Relaxed structures: KScIn2Br6

One point defect at a time was put into KScIn2Br6: Br vacancy (site 1 of 2); In vacancy (site 1 of 2). The perfect cell has 30 atoms. Its lattice was held, and the atoms relaxed.

A neutral Br vacancy (site 1 of 2) in KScIn2Br6 (R3), 30-atom cell, spin-polarized, relaxed in PBEsol (VASP):
29
Lattice="-3.928 6.8035 0 7.856 0 0 0 0 -19.4992" pbc="T T T"
K 3.557 6.716 -19.242
In 3.537 2.183 -18.699
Br -1.362 2.403 -17.477
Br 1.734 4.616 -17.376
Br -1.741 6.276 -17.34
Sc -0.498 4.4 -15.949
In 3.368 6.633 -15.387
Br 5.139 4.158 -14.461
Br 0.542 2.591 -14.28
Br 0.422 6.204 -14.245
K 3.263 2.058 -12.741
In -0.872 4.284 -11.893
Br 4.213 6.211 -11.384
Br 3.735 0.053 -10.089
Br 1.659 3.003 -9.857
In 5.17 2.852 -9.496
Sc 1.212 0.473 -9.316
Br 7.007 1.111 -7.83
Br -2.397 5.264 -7.683
K 0.936 5.286 -7.435
Br 3.021 0.189 -4.763
Br 2.175 3.967 -4.69
Br 5.851 2.732 -4.644
In 7.675 0.129 -4.015
Sc 3.67 2.27 -3.292
In -0.321 4.551 -2.737
Br 1.454 1.791 -1.785
Br 5.033 0.613 -1.689
Br 4.321 4.281 -1.658

A neutral In vacancy (site 1 of 2) in KScIn2Br6 (R3), 30-atom cell, spin-polarized, relaxed in PBEsol (VASP):
29
Lattice="-3.928 6.8035 0 7.856 0 0 0 0 -19.4992" pbc="T T T"
In 3.928 2.268 -18.291
Br -0.686 2.422 -17.661
Br 2.173 4.998 -17.661
Br -1.487 6.187 -17.661
Sc 0 4.536 -16.254
In 0 0 -15.637
Br 1.272 2.849 -14.627
Br -2.097 4.277 -14.627
Br 0.825 6.481 -14.627
K 3.928 2.268 -12.988
In 0 4.536 -12.262
Br 2.178 0.255 -11.015
Br 6.546 1.759 -11.015
Br 3.06 4.79 -11.015
Sc 0 0 -9.496
In 3.928 2.268 -9.176
Br 5.708 0.186 -7.939
Br 1.235 1.767 -7.939
Br 4.841 4.85 -7.939
K 0 4.536 -6.647
Br 3.158 0.189 -4.372
Br 6.114 2.641 -4.372
Br 2.512 3.974 -4.372
Sc 3.928 2.268 -2.971
In 0 4.536 -2.69
Br 4.773 0.359 -1.247
Br 1.852 2.491 -1.247
Br 5.159 3.954 -1.247
K 0 0 -0.421

A neutral In vacancy (site 1 of 2) in KScIn2Br6 (R3), 30-atom cell, spin-polarized, relaxed in r2SCAN (VASP):
29
Lattice="-4.0139 6.9523 0 8.0278 0 0 0 0 -19.1884" pbc="T T T"
In 4.014 2.317 -17.971
Br -0.65 2.475 -17.407
Br 2.195 5.152 -17.407
Br -1.546 6.277 -17.407
Sc 0 4.635 -16.013
In 0 0 -15.271
Br 1.345 2.979 -14.37
Br -2.106 4.298 -14.37
Br 0.762 6.627 -14.37
K 4.014 2.317 -12.768
In 0 4.635 -11.976
Br 2.186 0.307 -10.869
Br 6.669 1.739 -10.869
Br 3.187 4.906 -10.869
Sc 0 0 -9.349
In 4.014 2.317 -8.888
Br 5.842 0.145 -7.778
Br 1.219 1.821 -7.778
Br 4.981 4.986 -7.778
K 0 4.635 -6.543
Br 3.188 0.206 -4.365
Br 6.255 2.658 -4.365
Br 2.598 4.088 -4.365
Sc 4.014 2.317 -3
In 0 4.635 -2.611
Br 4.945 0.421 -1.266
Br 1.906 2.459 -1.266
Br 5.191 4.072 -1.266
K 0 0 -0.437
